Relaxed structures: ZnGeAs2

In ZnGeAs2, a fraction x of the As atoms was replaced by P. Every composition used one cell of 8 atoms with 4 of these sites, and the atoms and the lattice relaxed.

Zn2Ge2As3P (C2), relaxed in BLYP (SIESTA):
{"group": "C2", "cell": {"a": 12.914, "b": 5.856, "c": 5.827, "beta": 116.55}, "sites": [["As", "2a", 0, 0.6228, 0], ["As", "4c", 0.25, 0.6226, 0.7529], ["Ge", "4c", 0.1237, 0.3685, 0.3786], ["P", "2b", 0, 0.1294, 0.5], ["Zn", "4c", 0.1206, 0.8827, 0.8598]]}

ZnGeAsP (I212121), relaxed in BLYP (SIESTA):
{"group": "I2_12_12_1", "cell": {"a": 5.741, "b": 5.796, "c": 11.432}, "sites": [["As", "4a", 0.2444, 0, 0.75], ["Ge", "4c", 0, 0.25, 0.1225], ["P", "4b", 0.25, 0.4936, 0], ["Zn", "4c", 0, 0.25, 0.6161]]}

Zn2Ge2AsP3 (C2), relaxed in r2SCAN (VASP):
{"group": "C2", "cell": {"a": 12.14, "b": 5.492, "c": 5.51, "beta": 116.75}, "sites": [["As", "2b", 0, 0.8757, 0.5], ["Ge", "4c", 0.1263, 0.6186, 0.8812], ["P", "2a", 0, 0.3768, 0], ["P", "4c", 0.2499, 0.3728, 0.7561], ["Zn", "4c", 0.1292, 0.1324, 0.3701]]}

Zn2Ge2AsP3 (C2), relaxed in BLYP (SIESTA):
{"group": "C2", "cell": {"a": 12.626, "b": 5.693, "c": 5.719, "beta": 116.76}, "sites": [["As", "2b", 0, 0.8779, 0.5], ["Ge", "4c", 0.1261, 0.6188, 0.8808], ["P", "2a", 0, 0.3751, 0], ["P", "4c", 0.2498, 0.3727, 0.7543], ["Zn", "4c", 0.1295, 0.132, 0.3695]]}

ZnGeP2 (I-42d), relaxed in BLYP (SIESTA):
{"group": "I-42d", "cell": {"a": 5.642, "c": 11.137}, "sites": [["Ge", "4b", 0, 0, 0.5], ["P", "8d", 0.2474, 0.75, 0.625], ["Zn", "4a", 0, 0, 0]]}
